Relaxed structures: Mg4CdHgZn2Se8

In Mg4CdHgZn2Se8, every Zn atom was replaced by Be, Cu or Sn. Each began in the structure of Mg4CdHgZn2Se8, and the atoms and the lattice relaxed within its symmetry.

Mg4CdHgZn2Se8 (Pm), relaxed in r2SCAN (VASP):
{"group": "Pm", "cell": {"a": 7.243, "b": 4.184, "c": 13.969, "beta": 99.96}, "sites": [["Cd", "1a", 0.002, 0, 0.0076], ["Hg", "1b", 0.5032, 0.5, 0.0089], ["Mg", "1a", 0.2488, 0, 0.7446], ["Mg", "1a", 0.4984, 0, 0.4951], ["Mg", "1b", 0.7485, 0.5, 0.7452], ["Mg", "1b", 0.9986, 0.5, 0.4952], ["Se", "1a", 0.0663, 0, 0.2003], ["Se", "1a", 0.3081, 0, 0.9309], ["Se", "1a", 0.5611, 0, 0.6817], ["Se", "1a", 0.8112, 0, 0.4332], ["Se", "1b", 0.0608, 0.5, 0.6817], ["Se", "1b", 0.3111, 0.5, 0.433], ["Se", "1b", 0.5669, 0.5, 0.2018], ["Se", "1b", 0.8128, 0.5, 0.9315], ["Zn", "1a", 0.7517, 0, 0.2547], ["Zn", "1b", 0.2504, 0.5, 0.2545]]}

Mg4CdHgBe2Se8 (Pm), relaxed in PBEsol (VASP):
{"group": "Pm", "cell": {"a": 7.037, "b": 4.066, "c": 13.805, "beta": 99.81}, "sites": [["Be", "1a", 0.7538, 0, 0.2558], ["Be", "1b", 0.2505, 0.5, 0.2557], ["Cd", "1a", 0.0049, 0, 0.0172], ["Hg", "1b", 0.5061, 0.5, 0.0208], ["Mg", "1a", 0.2496, 0, 0.7471], ["Mg", "1a", 0.4962, 0, 0.4883], ["Mg", "1b", 0.7492, 0.5, 0.7477], ["Mg", "1b", 0.9965, 0.5, 0.4886], ["Se", "1a", 0.0699, 0, 0.2099], ["Se", "1a", 0.3096, 0, 0.9344], ["Se", "1a", 0.5591, 0, 0.6756], ["Se", "1a", 0.8064, 0, 0.418], ["Se", "1b", 0.0587, 0.5, 0.6758], ["Se", "1b", 0.306, 0.5, 0.4178], ["Se", "1b", 0.5711, 0.5, 0.2123], ["Se", "1b", 0.8125, 0.5, 0.935]]}

Mg4CdHgCu2Se8 (Pm), relaxed in PBEsol (VASP):
{"group": "Pm", "cell": {"a": 7.146, "b": 4.137, "c": 13.746, "beta": 100.11}, "sites": [["Cd", "1a", 0.0047, 0, 0.0156], ["Cu", "1a", 0.7509, 0, 0.248], ["Cu", "1b", 0.2485, 0.5, 0.2478], ["Hg", "1b", 0.5062, 0.5, 0.018], ["Mg", "1a", 0.2485, 0, 0.7453], ["Mg", "1a", 0.4957, 0, 0.4898], ["Mg", "1b", 0.7488, 0.5, 0.7461], ["Mg", "1b", 0.9959, 0.5, 0.4889], ["Se", "1a", 0.0699, 0, 0.2081], ["Se", "1a", 0.3103, 0, 0.9357], ["Se", "1a", 0.5605, 0, 0.6803], ["Se", "1a", 0.8075, 0, 0.4257], ["Se", "1b", 0.0598, 0.5, 0.6796], ["Se", "1b", 0.3086, 0.5, 0.4256], ["Se", "1b", 0.5703, 0.5, 0.2095], ["Se", "1b", 0.8139, 0.5, 0.9362]]}

Mg4CdHgSn2Se8 (Pm), relaxed in PBEsol (VASP):
{"group": "Pm", "cell": {"a": 7.268, "b": 4.201, "c": 14.475, "beta": 90.02}, "sites": [["Cd", "1a", 0.9461, 0, 0.9925], ["Hg", "1b", 0.4486, 0.5, 0.9894], ["Mg", "1a", 0.2807, 0, 0.7444], ["Mg", "1a", 0.6148, 0, 0.5094], ["Mg", "1b", 0.1144, 0.5, 0.5091], ["Mg", "1b", 0.781, 0.5, 0.7449], ["Se", "1a", 0.2769, 0, 0.923], ["Se", "1a", 0.6144, 0, 0.6879], ["Se", "1a", 0.948, 0, 0.4438], ["Se", "1a", 0.9486, 0, 0.1747], ["Se", "1b", 0.1141, 0.5, 0.6873], ["Se", "1b", 0.4482, 0.5, 0.4442], ["Se", "1b", 0.4487, 0.5, 0.1738], ["Se", "1b", 0.7849, 0.5, 0.9235], ["Sn", "1a", 0.6146, 0, 0.276], ["Sn", "1b", 0.1161, 0.5, 0.2762]]}

Mg4CdHgSn2Se8 (Pm), held on the lattice of Mg4CdHgZn2Se8, relaxed in r2SCAN (VASP):
{"group": "Pm", "cell": {"a": 7.242, "b": 4.185, "c": 13.969, "beta": 99.97}, "sites": [["Cd", "1a", 0.9937, 0, 0.0129], ["Hg", "1b", 0.5045, 0.5, 0.9985], ["Mg", "1a", 0.2472, 0, 0.7495], ["Mg", "1a", 0.4934, 0, 0.505], ["Mg", "1b", 0.7524, 0.5, 0.7431], ["Mg", "1b", 0.9897, 0.5, 0.4995], ["Se", "1a", 0.0492, 0, 0.2051], ["Se", "1a", 0.303, 0, 0.9352], ["Se", "1a", 0.5603, 0, 0.6886], ["Se", "1a", 0.8048, 0, 0.4409], ["Se", "1b", 0.0651, 0.5, 0.6837], ["Se", "1b", 0.3043, 0.5, 0.4438], ["Se", "1b", 0.7306, 0.5, 0.1678], ["Se", "1b", 0.825, 0.5, 0.9248], ["Sn", "1a", 0.5949, 0, 0.2552], ["Sn", "1b", 0.2819, 0.5, 0.2465]]}

Mg4CdHgSn2Se8 (Pm), held on the lattice of Mg4CdHgZn2Se8, relaxed in PBEsol (VASP):
{"group": "Pm", "cell": {"a": 7.218, "b": 4.172, "c": 13.917, "beta": 99.99}, "sites": [["Cd", "1a", 0.9936, 0, 0.0098], ["Hg", "1b", 0.506, 0.5, 0.0062], ["Mg", "1a", 0.251, 0, 0.7522], ["Mg", "1a", 0.4911, 0, 0.5024], ["Mg", "1b", 0.7533, 0.5, 0.7431], ["Mg", "1b", 0.993, 0.5, 0.4994], ["Se", "1a", 0.041, 0, 0.2012], ["Se", "1a", 0.3077, 0, 0.9393], ["Se", "1a", 0.5606, 0, 0.6871], ["Se", "1a", 0.806, 0, 0.4405], ["Se", "1b", 0.0685, 0.5, 0.685], ["Se", "1b", 0.3033, 0.5, 0.4378], ["Se", "1b", 0.737, 0.5, 0.1732], ["Se", "1b", 0.8198, 0.5, 0.9265], ["Sn", "1a", 0.5907, 0, 0.2573], ["Sn", "1b", 0.2773, 0.5, 0.2389]]}
